Crystal record: Bi2SbS3 (P-3m1)

Bi2SbS3 was derived from Bi2SbTe3 (P-3m1; itself made from BiTe by substitution) by replacing Te by S.

LDA: plane-wave DFT (VASP), gave the structure
PET-OMat-S: machine-learned potential, relaxed for itself

Computing times, on virtual CPUs of a shared server
Method | k-points | One run
LDA (VASP) | 10×10×5 | 2.1 min on 1 CPU
rSCAN (VASP) | 10×10×5 | 3.8 min on 1 CPU
PET-OMat-S | n/a | under 1 s on 1 CPU
One run is the wall time to compute the 6-atom cell from scratch, at fixed geometry with those k-points, plus any analysis of its bands, orbitals and charges, which differs between methods.

A machine-learned potential finds that this structure, once disturbed, distorts and gains at least 122 meV per atom. The density of states is a broadened average over interpolated bands, and can be 20% or more from the value at the Fermi level itself. The formation energy's elemental references include the S8 molecule.

Property | LDA | PET-OMat-S
Formation energy (eV/atom) | −0.208 | −0.048
Volume per atom (Å³) | 23.01 | 24.67
Density of states at E_F (states/eV per atom) | 0.53 | n/a

It has no band gap in LDA, and the states at the Fermi level are mainly Bi p, Sb p and S p. With 14×14×6 k-points in place of 10×10×5, LDA gives a density of states at E_F of 0.48 states/eV per atom. Local-orbital PBE+D3 in the program CP2K has no result, as it relaxes the parent to another structure.

At 0 K, PET-OMat-S finds it unstable, with imaginary vibration in a supercell of 24 atoms (down to 82i cm⁻¹).

data_Bi2SbS3
_symmetry_space_group_name_H-M 'P-3m1'
_symmetry_Int_Tables_number 164
_cell_length_a 4.382
_cell_length_b 4.382
_cell_length_c 8.302
_cell_angle_alpha 90
_cell_angle_beta 90
_cell_angle_gamma 120
loop_
_atom_site_label
_atom_site_fract_x
_atom_site_fract_y
_atom_site_fract_z
Sb1 0 0 0.5
S1 0 0 0
S2 0.6667 0.3333 0.3401
Bi1 0.3333 0.6667 0.1744